Relaxed structures: Rh2AgZn3

In Rh2AgZn3, every Ag atom was replaced by Cu, Cd or Au. Each began in the structure of Rh2AgZn3, and the atoms and the lattice relaxed within its symmetry.

Rh2AgZn3 (Cmmm), relaxed in optB86b-vdW (VASP):
{"group": "Cmmm", "cell": {"a": 4.238, "b": 12.76, "c": 3.112}, "sites": [["Ag", "2a", 0, 0, 0], ["Rh", "4i", 0, 0.3396, 0], ["Zn", "2c", 0, 0.5, 0.5], ["Zn", "4j", 0, 0.1765, 0.5]]}

Rh2AgZn3 (Cmmm), relaxed in BEEF-vdW (VASP):
{"group": "Cmmm", "cell": {"a": 4.311, "b": 12.979, "c": 3.158}, "sites": [["Ag", "2a", 0, 0, 0], ["Rh", "4i", 0, 0.3401, 0], ["Zn", "2c", 0, 0.5, 0.5], ["Zn", "4j", 0, 0.1776, 0.5]]}

Rh2AgZn3 (Cmmm), relaxed in HSE06 (our DFT code):
{"group": "Cmmm", "cell": {"a": 4.25, "b": 12.787, "c": 3.109}, "sites": [["Ag", "2a", 0, 0, 0], ["Rh", "4i", 0, 0.3403, 0], ["Zn", "2c", 0, 0.5, 0.5], ["Zn", "4j", 0, 0.1782, 0.5]]}

Rh2CuZn3 (Cmmm), relaxed in PBEsol (our DFT code):
{"group": "Cmmm", "cell": {"a": 4.073, "b": 12.248, "c": 3.104}, "sites": [["Cu", "2a", 0, 0, 0], ["Rh", "4i", 0, 0.3392, 0], ["Zn", "2c", 0, 0.5, 0.5], ["Zn", "4j", 0, 0.1683, 0.5]]}

Rh2CuZn3 (Cmmm), relaxed in HSE06 (our DFT code):
{"group": "Cmmm", "cell": {"a": 4.124, "b": 12.433, "c": 3.114}, "sites": [["Cu", "2a", 0, 0, 0], ["Rh", "4i", 0, 0.3409, 0], ["Zn", "2c", 0, 0.5, 0.5], ["Zn", "4j", 0, 0.1717, 0.5]]}

Rh2CdZn3 (Cmmm), relaxed in PBEsol (our DFT code):
{"group": "Cmmm", "cell": {"a": 4.032, "b": 12.047, "c": 3.509}, "sites": [["Cd", "2a", 0, 0, 0], ["Rh", "4i", 0, 0.3408, 0], ["Zn", "2c", 0, 0.5, 0.5], ["Zn", "4j", 0, 0.1808, 0.5]]}

Rh2CdZn3 (Cmmm), relaxed in HSE06 (our DFT code):
{"group": "Cmmm", "cell": {"a": 4.101, "b": 12.191, "c": 3.516}, "sites": [["Cd", "2a", 0, 0, 0], ["Rh", "4i", 0, 0.3426, 0], ["Zn", "2c", 0, 0.5, 0.5], ["Zn", "4j", 0, 0.1827, 0.5]]}

Rh2AuZn3 (Cmmm), relaxed in PBEsol (our DFT code):
{"group": "Cmmm", "cell": {"a": 4.178, "b": 12.555, "c": 3.144}, "sites": [["Au", "2a", 0, 0, 0], ["Rh", "4i", 0, 0.3381, 0], ["Zn", "2c", 0, 0.5, 0.5], ["Zn", "4j", 0, 0.1754, 0.5]]}

Rh2AuZn3 (Cmmm), relaxed in optB86b-vdW (VASP):
{"group": "Cmmm", "cell": {"a": 4.211, "b": 12.66, "c": 3.173}, "sites": [["Au", "2a", 0, 0, 0], ["Rh", "4i", 0, 0.3384, 0], ["Zn", "2c", 0, 0.5, 0.5], ["Zn", "4j", 0, 0.1759, 0.5]]}

Rh2AuZn3 (Cmmm), relaxed in BEEF-vdW (VASP):
{"group": "Cmmm", "cell": {"a": 4.278, "b": 12.868, "c": 3.218}, "sites": [["Au", "2a", 0, 0, 0], ["Rh", "4i", 0, 0.3389, 0], ["Zn", "2c", 0, 0.5, 0.5], ["Zn", "4j", 0, 0.1768, 0.5]]}

Rh2AuZn3 (Cmmm), relaxed in HSE06 (our DFT code):
{"group": "Cmmm", "cell": {"a": 4.227, "b": 12.689, "c": 3.149}, "sites": [["Au", "2a", 0, 0, 0], ["Rh", "4i", 0, 0.339, 0], ["Zn", "2c", 0, 0.5, 0.5], ["Zn", "4j", 0, 0.1768, 0.5]]}

Rh2CuZn3 (Cmmm), held on the lattice of Rh2AgZn3, relaxed in r2SCAN (our DFT code):
{"group": "Cmmm", "cell": {"a": 4.227, "b": 12.729, "c": 3.097}, "sites": [["Cu", "2a", 0, 0, 0], ["Rh", "4i", 0, 0.3408, 0], ["Zn", "2c", 0, 0.5, 0.5], ["Zn", "4j", 0, 0.1713, 0.5]]}

Rh2CuZn3 (Cmmm), held on the lattice of Rh2AgZn3, relaxed in PBEsol (our DFT code):
{"group": "Cmmm", "cell": {"a": 4.205, "b": 12.652, "c": 3.085}, "sites": [["Cu", "2a", 0, 0, 0], ["Rh", "4i", 0, 0.34, 0], ["Zn", "2c", 0, 0.5, 0.5], ["Zn", "4j", 0, 0.1703, 0.5]]}

Rh2CuZn3 (Cmmm), held on the lattice of Rh2AgZn3, relaxed in HSE06 (our DFT code):
{"group": "Cmmm", "cell": {"a": 4.25, "b": 12.787, "c": 3.109}, "sites": [["Cu", "2a", 0, 0, 0], ["Rh", "4i", 0, 0.3417, 0], ["Zn", "2c", 0, 0.5, 0.5], ["Zn", "4j", 0, 0.1738, 0.5]]}
